Relaxed structures: Pd7Ga3

The amount of In in Pd7Ga3 was varied, by putting it in place of one Pd atom (site 4 of 4) in cells of 20 and 10 atoms. In each cell the atoms and the lattice relaxed.

Pd7Ga3 (C2/m), relaxed in r2SCAN:
{"group": "C2/m", "cell": {"a": 13.599, "b": 4.075, "c": 5.476, "beta": 105.0}, "sites": [["Ga", "2a", 0, 0, 0], ["Ga", "4i", 0.1911, 0, 0.6642], ["Pd", "2c", 0, 0, 0.5], ["Pd", "4i", 0.0814, 0.5, 0.857], ["Pd", "4i", 0.1267, 0.5, 0.3882], ["Pd", "4i", 0.206, 0, 0.1379]]}

In substituting for Pd (site 4 of 4) in Pd7Ga3 (C2/m), 7.14% In, relaxed in r2SCAN:
20
Lattice="1.4289 4.145 -5.26 1.4352 -4.138 -5.2529 -6.8518 2.076 -0.007" pbc="T T T"
Ga -0.336 -0.068 -8.671
Pd -2.842 0.013 -8.508
Pd 2.141 -0.005 -7.941
Pd 0.259 2.071 -7.27
Pd 0.249 -2.049 -7.218
Ga -2.305 2.065 -7.047
Pd -3.967 4.161 -6.085
Pd -4.136 -0.015 -6.014
Pd -1.195 -0.005 -5.931
Pd -1.134 4.163 -5.929
Ga -5.363 2.261 -5.399
Ga -5.329 6.042 -5.346
Pd -2.827 2.072 -4.567
Pd -2.75 -2.062 -4.498
Pd 0.057 2.07 -4.459
In 0.105 -2.066 -4.431
Ga -1.748 0.089 -3.409
Pd -4.245 -0.002 -3.257
Pd 0.703 0.009 -2.694
Ga -3.783 2.09 -1.782

In substituting for Pd (site 4 of 4) in Pd7Ga3 (C2/m), 7.14% In, relaxed in PBE:
20
Lattice="1.4491 4.179 -5.3124 1.4557 -4.1737 -5.3064 -6.9353 2.0937 -0.0029" pbc="T T T"
Ga -0.339 -0.075 -8.75
Pd -2.881 0.01 -8.612
Pd 2.169 -0.009 -8.015
Pd 0.264 -2.067 -7.274
Pd 0.273 2.086 -7.329
Ga -2.327 2.082 -7.126
Pd -3.996 4.198 -6.159
Pd -4.166 -0.02 -6.085
Pd -1.207 -0.005 -5.99
Pd -1.143 4.196 -5.988
Ga -5.419 2.29 -5.436
Ga -5.385 6.084 -5.381
Pd -2.861 2.089 -4.617
Pd -2.778 -2.08 -4.538
In 0.101 -2.084 -4.47
Pd 0.042 2.087 -4.493
Ga -1.773 0.094 -3.433
Pd -4.304 -0.001 -3.308
Pd 0.708 0.01 -2.717
Ga -3.83 2.108 -1.804

In substituting for Pd (site 4 of 4) in Pd7Ga3 (C2/m), 14.3% In, relaxed in r2SCAN:
10
Lattice="0 4.2154 0 1.6105 0 -5.2094 -6.9931 -2.1077 0.1888" pbc="T T T"
Pd -2.73 2.108 -4.339
In 0.155 2.108 -4.326
Ga -1.798 0 -3.207
Pd -4.271 0 -3.086
Pd 0.793 0 -2.785
Pd -1.155 2.108 -1.874
Ga -3.797 2.108 -1.642
Pd -5.519 0 -0.654
Pd -2.587 0 -0.516
Ga -6.81 2.108 -0.07

In substituting for Pd (site 4 of 4) in Pd7Ga3 (C2/m), 14.3% In, relaxed in PBE:
10
Lattice="0 4.2351 0 1.6388 0 -5.2664 -7.1071 -2.1176 0.1936" pbc="T T T"
Pd -2.758 2.118 -4.381
In 0.138 2.118 -4.366
Pd -4.354 0 -3.166
Ga -1.837 0 -3.216
Pd 0.798 0 -2.803
Pd -1.161 2.118 -1.874
Ga -3.868 2.118 -1.671
Pd -5.582 0 -0.691
Pd -2.647 0 -0.527
Ga -6.891 2.118 -0.036
